Relaxed structures: GeSi7

In GeSi7, one Si atom in 28 (site 6 of 14) was replaced by Al, P or Sb. All runs used one cell of 32 atoms, in which the atoms and the lattice relaxed.

GeSi7 (P1), relaxed in r2SCAN (VASP):
32
Lattice="-0.0009 -7.7363 0.0003 8.4141 -1.9331 -0.0011 0.4412 -1.9345 10.0276" pbc="T T T"
Si 2.659 -7.736 0.607
Si 2.659 -3.868 0.606
Si 3.977 -5.802 0.905
Si 3.978 -1.934 0.905
Si 7.985 -7.735 1.864
Si 7.985 -3.867 1.864
Si 0.888 -7.736 2.158
Si 0.888 -3.868 2.157
Ge 4.888 -5.802 3.126
Ge 4.889 -1.933 3.126
Si 6.25 -7.736 3.452
Si 6.25 -3.868 3.452
Ge 1.759 -7.736 4.394
Ge 1.759 -3.868 4.393
Si 3.113 -5.802 4.73
Si 3.114 -1.934 4.73
Si 7.074 -7.736 5.656
Si 7.074 -3.867 5.656
Si 8.38 -9.67 5.987
Si 8.381 -5.802 5.987
Si 3.98 -9.67 6.911
Si 3.98 -5.802 6.911
Si 5.301 -7.737 7.212
Si 5.301 -3.868 7.211
Si 0.876 -7.736 8.158
Si 0.876 -3.868 8.158
Si 2.199 -9.671 8.458
Si 2.199 -5.803 8.458
Si 6.2 -7.736 9.391
Si 6.2 -3.868 9.391
Si 7.517 -9.67 9.715
Si 7.518 -5.802 9.715

Al substituting for Si (site 6 of 14) in GeSi7 (P1), 1 in 28, relaxed in r2SCAN (VASP):
32
Lattice="-0.003 -7.7498 -0.0006 8.4649 -1.9342 0.0131 0.4605 -1.9365 10.0254" pbc="T T T"
Si 2.688 -7.733 0.614
Si 2.696 -3.888 0.604
Si 4.018 -5.812 0.93
Si 3.988 -1.935 0.886
Si 8.052 -7.744 1.871
Si 8.041 -3.873 1.89
Si 0.913 -3.874 2.148
Si 0.899 -7.751 2.156
Ge 4.958 -5.821 3.141
Ge 4.916 -1.924 3.095
Si 6.306 -7.77 3.453
Si 6.282 -3.851 3.466
Ge 1.773 -7.746 4.398
Ge 1.812 -3.877 4.37
Si 3.157 -5.809 4.717
Si 3.151 -1.938 4.715
Si 7.085 -7.787 5.66
Si 7.087 -3.831 5.664
Si 8.421 -9.683 5.994
Al 8.44 -5.81 6.005
Si 3.973 -9.684 6.927
Si 4.017 -5.811 6.912
Si 5.323 -7.767 7.216
Si 5.321 -3.853 7.214
Si 0.885 -7.744 8.152
Si 0.927 -3.878 8.225
Si 2.203 -9.679 8.483
Si 2.228 -5.817 8.467
Si 6.255 -7.746 9.397
Si 6.259 -3.872 9.391
Si 7.572 -9.682 9.725
Si 7.576 -5.811 9.739

Al substituting for Si (site 6 of 14) in GeSi7 (P1), 1 in 28, relaxed in PBEsol (GPAW):
32
Lattice="-0.0036 -7.757 -0.0006 8.4689 -1.9353 0.0135 0.4611 -1.9382 10.0277" pbc="T T T"
Si 2.692 -7.738 0.612
Si 2.7 -3.893 0.6
Si 4.023 -5.817 0.93
Si 3.988 -1.936 0.878
Si 8.062 -7.751 1.868
Si 8.047 -3.876 1.889
Si 0.916 -3.876 2.141
Si 0.901 -7.759 2.151
Ge 4.969 -5.827 3.144
Ge 4.92 -1.924 3.091
Si 6.32 -7.779 3.453
Si 6.292 -3.851 3.468
Ge 1.771 -7.754 4.401
Ge 1.808 -3.88 4.372
Si 3.161 -5.816 4.72
Si 3.155 -1.94 4.719
Si 7.086 -7.794 5.665
Si 7.088 -3.834 5.67
Si 8.42 -9.692 6
Al 8.438 -5.815 6.014
Si 3.968 -9.692 6.933
Si 4.019 -5.816 6.915
Si 5.32 -7.775 7.219
Si 5.318 -3.855 7.217
Si 0.882 -7.749 8.156
Si 0.927 -3.882 8.232
Si 2.198 -9.686 8.488
Si 2.228 -5.825 8.468
Si 6.257 -7.752 9.397
Si 6.264 -3.875 9.39
Si 7.573 -9.69 9.728
Si 7.577 -5.817 9.742

P substituting for Si (site 6 of 14) in GeSi7 (P1), 1 in 28, relaxed in r2SCAN (VASP):
32
Lattice="0.0112 -7.7359 -0.0358 8.4006 -1.9462 -0.0043 0.4503 -1.8883 9.9664" pbc="T T T"
Si 2.659 -7.747 0.565
Si 2.649 -3.856 0.596
Si 3.959 -5.801 0.863
Si 3.971 -1.934 0.904
Si 7.97 -7.744 1.824
Si 7.98 -3.866 1.822
Si 0.892 -7.725 2.106
Si 0.862 -3.861 2.128
Ge 4.871 -5.788 3.081
Ge 4.886 -1.937 3.128
Si 6.242 -7.717 3.408
Si 6.253 -3.876 3.412
Ge 1.773 -7.721 4.329
Ge 1.778 -3.854 4.349
Si 3.111 -5.798 4.701
Si 3.107 -1.909 4.719
Si 7.09 -7.731 5.599
Si 7.083 -3.842 5.614
Si 8.405 -9.654 5.92
P 8.368 -5.785 5.937
Si 4.028 -9.643 6.826
Si 3.994 -5.78 6.862
Si 5.322 -7.698 7.15
Si 5.312 -3.855 7.164
Si 0.903 -7.702 8.083
Si 0.888 -3.825 8.081
Si 2.227 -9.631 8.347
Si 2.2 -5.764 8.38
Si 6.209 -7.701 9.319
Si 6.199 -3.831 9.334
Si 7.523 -9.636 9.62
Si 7.506 -5.764 9.621

P substituting for Si (site 6 of 14) in GeSi7 (P1), 1 in 28, relaxed in PBEsol (GPAW):
32
Lattice="0.0005 -7.7408 -0.0058 8.3787 -1.9358 -0.0097 0.4313 -1.9277 10.0035" pbc="T T T"
Si 2.638 -7.756 0.588
Si 2.639 -3.854 0.607
Si 3.936 -5.807 0.872
Si 3.964 -1.933 0.909
Si 7.938 -7.743 1.844
Si 7.956 -3.865 1.823
Si 0.875 -7.738 2.136
Si 0.855 -3.87 2.141
Ge 4.837 -5.793 3.101
Ge 4.876 -1.942 3.143
Si 6.219 -7.719 3.441
Si 6.24 -3.887 3.425
Ge 1.745 -7.74 4.369
Ge 1.754 -3.866 4.374
Si 3.088 -5.813 4.74
Si 3.095 -1.923 4.741
Si 7.049 -7.743 5.639
Si 7.049 -3.861 5.635
Si 8.36 -9.673 5.97
P 8.329 -5.802 5.966
Si 4 -9.67 6.881
Si 3.963 -5.803 6.905
Si 5.287 -7.722 7.197
Si 5.286 -3.882 7.194
Si 0.881 -7.738 8.14
Si 0.862 -3.86 8.12
Si 2.198 -9.673 8.404
Si 2.175 -5.797 8.428
Si 6.17 -7.736 9.368
Si 6.166 -3.86 9.367
Si 7.481 -9.672 9.674
Si 7.465 -5.796 9.661

Sb substituting for Si (site 6 of 14) in GeSi7 (P1), 1 in 28, relaxed in r2SCAN (VASP):
32
Lattice="0.0151 -7.7837 -0.036 8.4712 -1.9623 0.0079 0.4696 -1.9001 10.0468" pbc="T T T"
Si 2.705 -7.774 0.588
Si 2.707 -3.904 0.585
Si 4.026 -5.841 0.901
Si 3.988 -1.945 0.88
Si 8.073 -7.796 1.84
Si 8.052 -3.894 1.886
Si 0.916 -7.774 2.122
Si 0.903 -3.882 2.097
Ge 4.966 -5.843 3.113
Ge 4.92 -1.929 3.091
Si 6.313 -7.797 3.395
Si 6.28 -3.867 3.434
Ge 1.954 -3.881 4.25
Ge 1.794 -7.77 4.36
Si 3.19 -5.859 4.717
Si 3.178 -1.899 4.736
Si 7.031 -7.931 5.618
Si 7.017 -3.718 5.647
Si 8.485 -9.715 5.984
Sb 8.455 -5.824 5.997
Si 4.008 -9.709 6.908
Si 4.037 -5.818 6.907
Si 5.328 -7.777 7.234
Si 5.318 -3.855 7.257
Si 0.905 -7.743 8.156
Si 0.985 -3.859 8.362
Si 2.249 -9.662 8.473
Si 2.266 -5.831 8.469
Si 6.278 -7.755 9.403
Si 6.272 -3.856 9.417
Si 7.599 -9.696 9.717
Si 7.572 -5.807 9.773

Sb substituting for Si (site 6 of 14) in GeSi7 (P1), 1 in 28, relaxed in PBEsol (GPAW):
32
Lattice="0.0025 -7.7841 -0.0089 8.4484 -1.9488 -0.0018 0.4458 -1.9347 10.0786" pbc="T T T"
Si 2.684 -7.774 0.608
Si 2.692 -3.901 0.591
Si 4.004 -5.84 0.914
Si 3.977 -1.944 0.876
Si 8.042 -7.789 1.852
Si 8.024 -3.886 1.883
Si 0.901 -7.784 2.145
Si 0.891 -3.887 2.103
Ge 4.939 -5.846 3.132
Ge 4.902 -1.932 3.097
Si 6.291 -7.799 3.419
Si 6.263 -3.873 3.444
Ge 1.93 -3.888 4.268
Ge 1.762 -7.78 4.394
Si 3.168 -5.871 4.747
Si 3.166 -1.906 4.755
Si 6.984 -7.938 5.653
Si 6.981 -3.729 5.665
Si 8.44 -9.725 6.024
Sb 8.414 -5.835 6.017
Si 4.002 -5.833 6.941
Si 3.969 -9.725 6.956
Si 5.287 -7.793 7.275
Si 5.286 -3.874 7.281
Si 0.87 -7.77 8.207
Si 0.952 -3.888 8.396
Si 2.21 -9.689 8.523
Si 2.234 -5.861 8.505
Si 6.229 -7.779 9.444
Si 6.234 -3.879 9.442
Si 7.547 -9.719 9.763
Si 7.522 -5.832 9.804
